Relaxed structures: MoC

In MoC, one Mo atom in 18 was replaced by Si, Sr or Gd. All runs used one cell of 36 atoms, in which the atoms and the lattice relaxed.

MoC (P-6m2), relaxed in PBEsol:
{"group": "P-6m2", "cell": {"a": 2.891, "c": 2.806}, "sites": [["C", "1c", "1/3", "2/3", 0], ["Mo", "1b", 0, 0, 0.5]]}

Si substituting for Mo in MoC (P-6m2), 1 in 18, relaxed in PBEsol:
{"group": "R3m", "cell": {"a": 8.667, "c": 16.786}, "sites": [["C", "9b", 0.2214, 0.4428, 0.9178], ["C", "9b", 0.2217, 0.1108, 0.5831], ["C", "9b", 0.2217, 0.4434, 0.7488], ["C", "9b", 0.222, 0.4441, 0.4172], ["C", "9b", 0.2221, 0.4441, 0.5833], ["C", "9b", 0.2221, 0.4442, 0.0833], ["Mo", "3a", 0, 0, 0.0013], ["Mo", "3a", 0, 0, 0.3312], ["Mo", "3a", 0, 0, 0.4996], ["Mo", "3a", 0, 0, 0.6673], ["Mo", "3a", 0, 0, 0.8337], ["Mo", "18c", 0.0007, 0.334, 0.1668], ["Mo", "18c", 0.0007, 0.334, 0.6667], ["Si", "3a", 0, 0, 0.1655]]}

Si substituting for Mo in MoC (P-6m2), 1 in 18, relaxed in r2SCAN:
{"group": "R3m", "cell": {"a": 8.725, "c": 16.855}, "sites": [["C", "9b", 0.2215, 0.4429, 0.2511], ["C", "9b", 0.2217, 0.1108, 0.9164], ["C", "9b", 0.2219, 0.4438, 0.0822], ["C", "9b", 0.222, 0.4439, 0.7507], ["C", "9b", 0.222, 0.444, 0.9167], ["C", "9b", 0.2221, 0.4442, 0.4166], ["Mo", "3a", 0, 0, 0.0007], ["Mo", "3a", 0, 0, 0.167], ["Mo", "3a", 0, 0, 0.3347], ["Mo", "3a", 0, 0, 0.6643], ["Mo", "3a", 0, 0, 0.833], ["Mo", "18c", 0.0008, 0.334, 0.0001], ["Mo", "18c", 0.0008, 0.334, 0.5001], ["Si", "3a", 0, 0, 0.4984]]}

Si substituting for Mo in MoC (P-6m2), 1 in 18, relaxed in HSE06:
{"group": "R3m", "cell": {"a": 8.655, "c": 16.768}, "sites": [["C", "9b", 0.2216, 0.4432, 0.2515], ["C", "9b", 0.2218, 0.1109, 0.9163], ["C", "9b", 0.2218, 0.4436, 0.7507], ["C", "9b", 0.2219, 0.4437, 0.0817], ["C", "9b", 0.2219, 0.4439, 0.9165], ["C", "9b", 0.2221, 0.4441, 0.4168], ["Mo", "3a", 0, 0, 0.0007], ["Mo", "3a", 0, 0, 0.1669], ["Mo", "3a", 0, 0, 0.3343], ["Mo", "3a", 0, 0, 0.6647], ["Mo", "3a", 0, 0, 0.8332], ["Mo", "18c", 0.0004, 0.3336, 0.5001], ["Mo", "18c", 0.0007, 0.334, 0.0001], ["Si", "3a", 0, 0, 0.4985]]}

Sr substituting for Mo in MoC (P-6m2), 1 in 18, relaxed in PBEsol:
{"group": "R3m", "cell": {"a": 8.776, "c": 16.949}, "sites": [["C", "9b", 0.2117, 0.4233, 0.2572], ["C", "9b", 0.2132, 0.4263, 0.076], ["C", "9b", 0.221, 0.1105, 0.0839], ["C", "9b", 0.2212, 0.1106, 0.9156], ["C", "9b", 0.2217, 0.4434, 0.9163], ["C", "9b", 0.2218, 0.4435, 0.4179], ["Mo", "3a", 0, 0, 0.1665], ["Mo", "3a", 0, 0, 0.3314], ["Mo", "3a", 0, 0, 0.6692], ["Mo", "3a", 0, 0, 0.8331], ["Mo", "3a", 0, 0, 0.9994], ["Mo", "18c", 0.001, 0.3315, 0.9999], ["Mo", "18c", 0.0066, 0.3354, 0.8333], ["Sr", "3a", 0, 0, 0.5011]]}

Sr substituting for Mo in MoC (P-6m2), 1 in 18, relaxed in r2SCAN:
{"group": "R3m", "cell": {"a": 8.845, "c": 17.032}, "sites": [["C", "9b", 0.2116, 0.4232, 0.9245], ["C", "9b", 0.2132, 0.4265, 0.742], ["C", "9b", 0.2212, 0.1106, 0.5822], ["C", "9b", 0.2213, 0.1107, 0.7507], ["C", "9b", 0.2214, 0.4428, 0.5827], ["C", "9b", 0.2217, 0.4433, 0.0848], ["Mo", "3a", 0, 0, 0.3364], ["Mo", "3a", 0, 0, 0.4999], ["Mo", "3a", 0, 0, 0.6661], ["Mo", "3a", 0, 0, 0.833], ["Mo", "3a", 0, 0, 0.9975], ["Mo", "18c", 0.0012, 0.3315, 0.6665], ["Mo", "18c", 0.0072, 0.3356, 0.4999], ["Sr", "3a", 0, 0, 0.1677]]}

Sr substituting for Mo in MoC (P-6m2), 1 in 18, relaxed in HSE06:
{"group": "R3m", "cell": {"a": 8.772, "c": 16.932}, "sites": [["C", "9b", 0.2121, 0.4243, 0.2579], ["C", "9b", 0.2137, 0.4273, 0.0752], ["C", "9b", 0.2211, 0.4422, 0.9161], ["C", "9b", 0.2213, 0.1107, 0.9153], ["C", "9b", 0.2215, 0.443, 0.4182], ["C", "9b", 0.2215, 0.1108, 0.0841], ["Mo", "3a", 0, 0, 0.1664], ["Mo", "3a", 0, 0, 0.3309], ["Mo", "3a", 0, 0, 0.6695], ["Mo", "3a", 0, 0, 0.8332], ["Mo", "3a", 0, 0, 0.9994], ["Mo", "18c", 0.0012, 0.3316, 0.9999], ["Mo", "18c", 0.0069, 0.3362, 0.8333], ["Sr", "3a", 0, 0, 0.5009]]}

Gd substituting for Mo in MoC (P-6m2), 1 in 18, spin-polarized, relaxed in PBEsol:
{"group": "R3m", "cell": {"a": 8.755, "c": 16.936}, "sites": [["C", "9b", 0.2152, 0.4303, 0.9225], ["C", "9b", 0.2159, 0.4318, 0.744], ["C", "9b", 0.2212, 0.1106, 0.5827], ["C", "9b", 0.2213, 0.1106, 0.7503], ["C", "9b", 0.2218, 0.4435, 0.583], ["C", "9b", 0.2218, 0.4437, 0.0843], ["Gd", "3a", 0, 0, 0.1671], ["Mo", "3a", 0, 0, 0.3356], ["Mo", "3a", 0, 0, 0.5001], ["Mo", "3a", 0, 0, 0.6663], ["Mo", "3a", 0, 0, 0.8331], ["Mo", "3a", 0, 0, 0.9981], ["Mo", "18c", 0.0009, 0.3322, 0.6666], ["Mo", "18c", 0.0051, 0.3346, 0.5]]}

Gd substituting for Mo in MoC (P-6m2), 1 in 18, spin-polarized, relaxed in r2SCAN:
{"group": "R3m", "cell": {"a": 8.822, "c": 17.014}, "sites": [["C", "9b", 0.215, 0.43, 0.2564], ["C", "9b", 0.2158, 0.4316, 0.0768], ["C", "9b", 0.2211, 0.1105, 0.9159], ["C", "9b", 0.2215, 0.1107, 0.0838], ["C", "9b", 0.2216, 0.4431, 0.9162], ["C", "9b", 0.2218, 0.4436, 0.4178], ["Gd", "3a", 0, 0, 0.5005], ["Mo", "3a", 0, 0, 0.1663], ["Mo", "3a", 0, 0, 0.3311], ["Mo", "3a", 0, 0, 0.6692], ["Mo", "3a", 0, 0, 0.8335], ["Mo", "3a", 0, 0, 0.9996], ["Mo", "18c", 0.0011, 0.3322, 0.9999], ["Mo", "18c", 0.0055, 0.3347, 0.8333]]}

Gd substituting for Mo in MoC (P-6m2), 1 in 18, spin-polarized, relaxed in HSE06:
{"group": "R3m", "cell": {"a": 8.756, "c": 16.917}, "sites": [["C", "9b", 0.2148, 0.4295, 0.2565], ["C", "9b", 0.2155, 0.431, 0.0767], ["C", "9b", 0.221, 0.1105, 0.9158], ["C", "9b", 0.2213, 0.1107, 0.0838], ["C", "9b", 0.2214, 0.4428, 0.9163], ["C", "9b", 0.2217, 0.4435, 0.4178], ["Gd", "3a", 0, 0, 0.5005], ["Mo", "3a", 0, 0, 0.1664], ["Mo", "3a", 0, 0, 0.3313], ["Mo", "3a", 0, 0, 0.6691], ["Mo", "3a", 0, 0, 0.8334], ["Mo", "3a", 0, 0, 0.9996], ["Mo", "18c", 0.0011, 0.3321, 0.9999], ["Mo", "18c", 0.0059, 0.3351, 0.8333]]}
